Relaxed structures: Ba2OsH6

Films of Ba2OsH6 with (111) faces were cut to different thicknesses. Each has the bulk's composition, and bare surfaces. The in-plane lattice was held at the bulk's, and all atoms relaxed.

Ba2OsH6 (Fm-3m), relaxed in HSE06 (VASP):
{"group": "Fm-3m", "cell": {"a": 8.031}, "sites": [["Ba", "8c", 0.25, 0.25, 0.25], ["H", "24e", 0, 0, 0.2162], ["Os", "4a", 0, 0, 0]]}

Ba2OsH6 (Fm-3m), relaxed in OFR2 (VASP):
{"group": "Fm-3m", "cell": {"a": 7.96}, "sites": [["Ba", "8c", 0.25, 0.25, 0.25], ["H", "24e", 0, 0, 0.2182], ["Os", "4a", 0, 0, 0]]}

Ba2OsH6 (Fm-3m), relaxed in vdW-DF2 (SIESTA):
{"group": "Fm-3m", "cell": {"a": 8.234}, "sites": [["Ba", "8c", 0.25, 0.25, 0.25], ["H", "24e", 0, 0, 0.2158], ["Os", "4a", 0, 0, 0]]}

The (111) surface of Ba2OsH6 (Fm-3m), 4.6 Å film, relaxed in HSE06 (VASP):
9
Lattice="5.6791 0 0 -2.8395 4.9182 0 0 0 15.2969" pbc="T T F"
Ba 0 0 6.545
H -1.238 2.564 6.649
H 1.238 2.564 6.649
H 0 4.708 6.649
Os 0 3.279 7.648
H 0 1.849 8.648
H -1.238 3.994 8.648
H 1.238 3.994 8.648
Ba 2.84 1.639 8.752

The (111) surface of Ba2OsH6 (Fm-3m), 4.6 Å film, relaxed in PBEsol (VASP):
9
Lattice="5.6262 0 0 -2.8131 4.8724 0 0 0 15.2969" pbc="T T F"
Ba 0 0 6.539
H -1.234 2.536 6.651
H 1.234 2.536 6.651
H 0 4.674 6.651
Os 0 3.248 7.648
H 0 1.823 8.646
H -1.234 3.961 8.646
H 1.234 3.961 8.646
Ba 2.813 1.624 8.758

The (111) surface of Ba2OsH6 (Fm-3m), 4.6 Å film, relaxed in r2SCAN (VASP):
9
Lattice="5.6935 0 0 -2.8468 4.9307 0 0 0 15.2969" pbc="T T F"
Ba 0 0 6.528
H -1.238 2.573 6.651
H 1.238 2.573 6.651
H 0 4.716 6.651
Os 0 3.287 7.648
H 0 1.858 8.646
H -1.238 4.002 8.646
H 1.238 4.002 8.646
Ba 2.847 1.644 8.769

The (111) surface of Ba2OsH6 (Fm-3m), 4.6 Å film, relaxed in vdW-DF2 (SIESTA):
9
Lattice="5.8224 0 0 -2.9112 5.0424 0 0 0 15.2969" pbc="T T F"
Ba 0 0 6.532
H -1.255 2.637 6.6
H 1.255 2.637 6.6
H 0 4.811 6.6
Os 0 3.362 7.648
H 0 1.912 8.697
H -1.255 4.086 8.697
H 1.255 4.086 8.697
Ba 2.911 1.681 8.765

The (111) surface of Ba2OsH6 (Fm-3m), 9.2 Å film, relaxed in HSE06 (VASP):
18
Lattice="5.6791 0 0 -2.8395 4.9182 0 0 0 19.8907" pbc="T T F"
Ba 0 0 6.527
H -1.226 2.571 6.613
H 1.226 2.571 6.613
H 0 4.694 6.613
Os 0 3.279 7.619
H 0 1.847 8.614
H -1.24 3.995 8.614
H 1.24 3.995 8.614
Ba 2.84 1.639 8.79
Ba 0 3.279 11.101
H 1.599 0.923 11.277
H 4.08 0.923 11.277
H 2.84 3.071 11.277
Os 2.84 1.639 12.272
H 2.84 0.224 13.277
H 1.614 2.347 13.277
H 4.065 2.347 13.277
Ba 0 0 13.364

The (111) surface of Ba2OsH6 (Fm-3m), 9.2 Å film, relaxed in PBEsol (VASP):
18
Lattice="5.6262 0 0 -2.8131 4.8724 0 0 0 19.8907" pbc="T T F"
Ba 0 0 6.54
H -1.222 2.543 6.631
H 1.222 2.543 6.631
H 0 4.66 6.631
Os 0 3.248 7.634
H 0 1.817 8.628
H -1.239 3.964 8.628
H 1.239 3.964 8.628
Ba 2.813 1.624 8.801
Ba 0 3.248 11.09
H 1.574 0.909 11.262
H 4.052 0.909 11.262
H 2.813 3.055 11.262
Os 2.813 1.624 12.256
H 2.813 0.213 13.259
H 1.591 2.33 13.259
H 4.035 2.33 13.259
Ba 0 0 13.351

The (111) surface of Ba2OsH6 (Fm-3m), 9.2 Å film, relaxed in r2SCAN (VASP):
18
Lattice="5.6935 0 0 -2.8468 4.9307 0 0 0 19.8907" pbc="T T F"
Ba 0 0 6.505
H -1.226 2.579 6.605
H 1.226 2.579 6.605
H 0 4.703 6.605
Os 0 3.287 7.608
H 0 1.857 8.604
H -1.239 4.002 8.604
H 1.239 4.002 8.604
Ba 2.847 1.644 8.789
Ba 0 3.287 11.102
H 1.608 0.928 11.286
H 4.086 0.928 11.286
H 2.847 3.074 11.286
Os 2.847 1.644 12.283
H 2.847 0.228 13.285
H 1.621 2.351 13.285
H 4.073 2.351 13.285
Ba 0 0 13.386

The (111) surface of Ba2OsH6 (Fm-3m), 9.2 Å film, relaxed in vdW-DF2 (SIESTA):
18
Lattice="5.8224 0 0 -2.9112 5.0424 0 0 0 19.8907" pbc="T T F"
Ba 0 0 6.459
H -1.246 2.642 6.516
H 1.246 2.642 6.516
H 0 4.8 6.516
Os 0 3.362 7.558
H 0 1.892 8.578
H -1.272 4.096 8.578
H 1.272 4.096 8.578
Ba 2.911 1.681 8.769
Ba 0 3.362 11.122
H 1.639 0.946 11.313
H 4.184 0.946 11.313
H 2.911 3.15 11.313
Os 2.911 1.681 12.332
Ba 0 0 13.432
H 2.911 0.242 13.375
H 1.665 2.4 13.375
H 4.157 2.4 13.375

The (111) surface of Ba2OsH6 (Fm-3m), 13.8 Å film, relaxed in HSE06 (VASP):
27
Lattice="5.6791 0 0 -2.8395 4.9182 0 0 0 24.4844" pbc="T T F"
Ba 0 0 6.499
H -1.225 2.571 6.584
H 1.225 2.571 6.584
H 0 4.694 6.584
Os 0 3.279 7.591
H 0 1.847 8.586
H -1.24 3.995 8.586
H 1.24 3.995 8.586
Ba 2.84 1.639 8.762
Ba 0 3.279 11.077
H 1.612 0.931 11.24
H 4.067 0.931 11.24
H 2.84 3.057 11.24
Os 2.84 1.639 12.242
H 2.84 0.222 13.244
H 1.612 2.348 13.244
H 4.067 2.348 13.244
Ba 0 0 13.407
Ba 2.84 1.639 15.723
H 0 1.432 15.899
H -1.6 4.202 15.899
H 1.6 4.202 15.899
Os 0 0 16.894
H 1.225 0.707 17.9
H 4.454 0.707 17.9
H 2.84 3.503 17.9
Ba 0 3.279 17.985

The (111) surface of Ba2OsH6 (Fm-3m), 13.8 Å film, relaxed in PBEsol (VASP):
27
Lattice="5.6262 0 0 -2.8131 4.8724 0 0 0 24.4844" pbc="T T F"
Ba 0 0 6.538
H -1.222 2.542 6.627
H 1.222 2.542 6.627
H 0 4.66 6.627
Os 0 3.248 7.631
H 0 1.818 8.625
H -1.238 3.963 8.625
H 1.238 3.963 8.625
Ba 2.813 1.624 8.794
Ba 0 3.248 11.087
H 1.587 0.916 11.242
H 4.04 0.916 11.242
H 2.813 3.04 11.242
Os 2.813 1.624 12.242
H 2.813 0.208 13.243
H 1.587 2.332 13.243
H 4.04 2.332 13.243
Ba 0 0 13.397
Ba 2.813 1.624 15.691
H 0 1.43 15.859
H -1.575 4.157 15.859
H 1.575 4.157 15.859
Os 0 0 16.854
H 1.222 0.706 17.857
H 4.404 0.706 17.857
Ba 0 3.248 17.947
H 2.813 3.461 17.857

The (111) surface of Ba2OsH6 (Fm-3m), 13.8 Å film, relaxed in r2SCAN (VASP):
27
Lattice="5.6935 0 0 -2.8468 4.9307 0 0 0 24.4844" pbc="T T F"
Ba 0 0 6.478
H -1.226 2.579 6.576
H 1.226 2.579 6.576
H 0 4.703 6.576
Os 0 3.287 7.579
H 0 1.857 8.576
H -1.238 4.002 8.576
H 1.238 4.002 8.576
Ba 2.847 1.644 8.758
Ba 0 3.287 11.075
H 1.619 0.935 11.241
H 4.074 0.935 11.241
H 2.847 3.061 11.241
Os 2.847 1.644 12.242
H 2.847 0.226 13.244
H 1.619 2.352 13.244
H 4.074 2.352 13.244
Ba 0 0 13.409
Ba 2.847 1.644 15.726
H 0 1.43 15.909
H -1.608 4.216 15.909
H 1.608 4.216 15.909
Os 0 0 16.905
H 1.226 0.708 17.908
H 4.468 0.708 17.908
H 2.847 3.515 17.908
Ba 0 3.287 18.006

The (111) surface of Ba2OsH6 (Fm-3m), 13.8 Å film, relaxed in OFR2 (VASP):
27
Lattice="5.6288 0 0 -2.8144 4.8747 0 0 0 24.4844" pbc="T T F"
Ba 0 0 6.532
H -1.227 2.542 6.621
H 1.227 2.542 6.621
H 0 4.666 6.621
Os 0 3.25 7.625
H 0 1.819 8.624
H -1.239 3.965 8.624
H 1.239 3.965 8.624
Ba 2.814 1.625 8.789
Ba 0 3.25 11.085
H 1.586 0.916 11.239
H 4.043 0.916 11.239
H 2.814 3.043 11.239
Os 2.814 1.625 12.242
H 2.814 0.207 13.246
H 1.586 2.334 13.246
H 4.043 2.334 13.246
Ba 0 0 13.399
Ba 2.814 1.625 15.695
H 0 1.431 15.861
H -1.575 4.159 15.861
H 1.575 4.159 15.861
Os 0 0 16.859
H 1.227 0.708 17.863
H 4.402 0.708 17.863
H 2.814 3.458 17.863
Ba 0 3.25 17.953

The (111) surface of Ba2OsH6 (Fm-3m), 13.8 Å film, relaxed in vdW-DF2 (SIESTA):
27
Lattice="5.8224 0 0 -2.9112 5.0424 0 0 0 24.4844" pbc="T T F"
Ba 0 0 6.38
H -1.246 2.642 6.435
H 1.246 2.642 6.435
H 0 4.8 6.435
Os 0 3.362 7.479
H 0 1.893 8.499
H -1.272 4.096 8.499
H 1.272 4.096 8.499
Ba 2.911 1.681 8.685
Ba 0 3.362 11.049
H 1.654 0.955 11.217
H 4.168 0.955 11.217
H 2.911 3.132 11.217
Os 2.911 1.681 12.242
H 2.911 0.229 13.268
H 1.654 2.406 13.268
H 4.168 2.406 13.268
Ba 0 0 13.435
Ba 2.911 1.681 15.799
H 0 1.468 15.985
H -1.64 4.308 15.985
H 1.64 4.308 15.985
Os 0 0 17.005
H 1.246 0.719 18.049
H 4.577 0.719 18.049
H 2.911 3.604 18.049
Ba 0 3.362 18.105

The (111) surface of Ba2OsH6 (Fm-3m), 18.4 Å film, relaxed in HSE06 (VASP):
36
Lattice="5.6791 0 0 -2.8395 4.9182 0 0 0 29.0782" pbc="T T F"
Ba 0 0 6.47
H -1.225 2.571 6.556
H 1.225 2.571 6.556
H 0 4.694 6.556
Os 0 3.279 7.562
H 0 1.847 8.557
H -1.24 3.995 8.557
H 1.24 3.995 8.557
Ba 2.84 1.639 8.734
Ba 0 3.279 11.05
H 1.612 0.93 11.213
H 4.067 0.93 11.213
H 2.84 3.057 11.213
Os 2.84 1.639 12.215
H 2.84 0.222 13.217
H 1.612 2.348 13.217
H 4.067 2.348 13.217
Ba 0 0 13.379
Ba 2.84 1.639 15.7
H 0 1.417 15.861
H -1.612 4.209 15.861
H 1.612 4.209 15.861
Os 0 0 16.863
H 1.228 0.709 17.866
H 4.451 0.709 17.866
H 2.84 3.5 17.866
Ba 0 3.279 18.029
Ba 0 0 20.344
H -1.24 2.563 20.521
H 1.24 2.563 20.521
H 0 4.711 20.521
Os 0 3.279 21.516
H 0 1.864 22.523
H -1.225 3.986 22.523
H 1.225 3.986 22.523
Ba 2.84 1.639 22.609

The (111) surface of Ba2OsH6 (Fm-3m), 18.4 Å film, relaxed in PBEsol (VASP):
36
Lattice="5.6262 0 0 -2.8131 4.8724 0 0 0 29.0782" pbc="T T F"
Ba 0 0 6.54
H -1.222 2.543 6.628
H 1.222 2.543 6.628
H 0 4.66 6.628
Os 0 3.248 7.631
H 0 1.818 8.626
H -1.238 3.963 8.626
H 1.238 3.963 8.626
Ba 2.813 1.624 8.793
Ba 0 3.248 11.085
H 1.587 0.916 11.239
H 4.04 0.916 11.239
H 2.813 3.04 11.239
Os 2.813 1.624 12.24
H 2.813 0.208 13.24
H 1.587 2.332 13.24
H 4.039 2.332 13.24
Ba 0 0 13.391
Ba 2.813 1.624 15.688
H 0 1.416 15.838
H -1.587 4.164 15.838
H 1.587 4.164 15.838
Os 0 0 16.839
H 1.226 0.708 17.839
H 4.4 0.708 17.839
H 2.813 3.456 17.839
Ba 0 3.248 17.993
Ba 0 0 20.286
H -1.238 2.533 20.452
H 1.238 2.533 20.452
H 0 4.678 20.452
Os 0 3.248 21.447
Ba 2.813 1.624 22.538
H 0 1.837 22.45
H -1.222 3.954 22.45
H 1.222 3.954 22.45

The (111) surface of Ba2OsH6 (Fm-3m), 18.4 Å film, relaxed in r2SCAN (VASP):
36
Lattice="5.6935 0 0 -2.8468 4.9307 0 0 0 29.0782" pbc="T T F"
Ba 0 0 6.438
H -1.226 2.579 6.539
H 1.226 2.579 6.539
H 0 4.703 6.539
Os 0 3.287 7.542
H 0 1.857 8.539
H -1.238 4.002 8.539
H 1.238 4.002 8.539
Ba 2.847 1.644 8.719
Ba 0 3.287 11.041
H 1.619 0.935 11.208
H 4.074 0.935 11.208
H 2.847 3.061 11.208
Os 2.847 1.644 12.21
H 2.847 0.227 13.212
H 1.62 2.352 13.212
H 4.074 2.352 13.212
Ba 0 0 13.375
Ba 2.847 1.644 15.703
H 0 1.417 15.866
H -1.62 4.222 15.866
H 1.62 4.222 15.866
Os 0 0 16.868
H 1.228 0.709 17.87
H 4.466 0.709 17.87
H 2.847 3.513 17.87
Ba 0 3.287 18.037
Ba 0 0 20.359
H -1.238 2.572 20.539
H 1.238 2.572 20.539
H 0 4.717 20.539
Os 0 3.287 21.536
H 0 1.871 22.54
H -1.226 3.995 22.54
H 1.226 3.995 22.54
Ba 2.847 1.644 22.64

The (111) surface of Ba2OsH6 (Fm-3m), 18.4 Å film, relaxed in vdW-DF2 (SIESTA):
36
Lattice="5.8224 0 0 -2.9112 5.0424 0 0 0 29.0782" pbc="T T F"
Ba 0 0 6.301
H -1.246 2.642 6.357
H 1.246 2.642 6.357
H 0 4.8 6.357
Os 0 3.362 7.4
H 0 1.893 8.42
H -1.272 4.096 8.42
H 1.272 4.096 8.42
Ba 2.911 1.681 8.605
Ba 0 3.362 10.97
H 1.654 0.955 11.136
H 4.168 0.955 11.136
H 2.911 3.133 11.136
Os 2.911 1.681 12.162
H 2.911 0.23 13.188
H 1.655 2.406 13.188
H 4.168 2.406 13.188
Ba 0 0 13.351
Ba 2.911 1.681 15.727
H 0 1.451 15.89
H -1.655 4.317 15.89
H 1.655 4.317 15.89
Os 0 0 16.916
H 1.257 0.726 17.942
H 4.565 0.726 17.942
H 2.911 3.591 17.942
Ba 0 3.362 18.109
Ba 0 0 20.473
H -1.272 2.627 20.658
H 1.272 2.627 20.658
H 0 4.83 20.658
Os 0 3.362 21.678
H 0 1.923 22.721
H -1.246 4.081 22.721
H 1.246 4.081 22.721
Ba 2.911 1.681 22.777
